Relaxed structures: GaSe

A uniaxial stress strained a sheet of GaSe in its plane, at right angles to a shortest lattice vector. Positive strain is tensile. The atoms and the rest of the lattice relaxed, so that the only stress is the imposed one.

A sheet of GaSe, -3% uniaxial strain in its plane, at right angles to a shortest lattice vector, relaxed in PBE:
4
Lattice="3.2043 -1.9224 0 0 3.8447 0 0 0 17.7965" pbc="T T F"
Se 2.149 0 6.474
Ga 3.192 1.922 7.665
Ga 3.192 1.922 10.131
Se 2.149 0 11.322

A sheet of GaSe, -1.5% uniaxial strain in its plane, at right angles to a shortest lattice vector, relaxed in PBE:
4
Lattice="3.2538 -1.9142 0 0 3.8285 0 0 0 17.7965" pbc="T T F"
Se 2.175 0 6.483
Ga 3.248 1.914 7.664
Ga 3.248 1.914 10.132
Se 2.175 0 11.313

A sheet of GaSe, +1.5% uniaxial strain in its plane, at right angles to a shortest lattice vector, relaxed in PBE:
4
Lattice="3.353 -1.9011 0 0 3.8022 0 0 0 17.7965" pbc="T T F"
Se 2.23 0 6.502
Ga 0.005 0 7.663
Ga 0.005 0 10.133
Se 2.23 0 11.295

A sheet of GaSe, +3% uniaxial strain in its plane, at right angles to a shortest lattice vector, relaxed in PBE:
4
Lattice="3.4025 -1.8958 0 0 3.7917 0 0 0 17.7965" pbc="T T F"
Se 2.258 0 6.512
Ga 0.01 0 7.663
Ga 0.01 0 10.134
Se 2.258 0 11.285

A sheet of GaSe, +3% uniaxial strain in its plane, at right angles to a shortest lattice vector, other dimensions held, relaxed in PBE:
4
Lattice="3.4025 -1.9072 0 0 3.8144 0 0 0 17.7965" pbc="T T F"
Se 2.26 0 6.516
Ga 0.008 0 7.662
Ga 0.008 0 10.134
Se 2.26 0 11.28
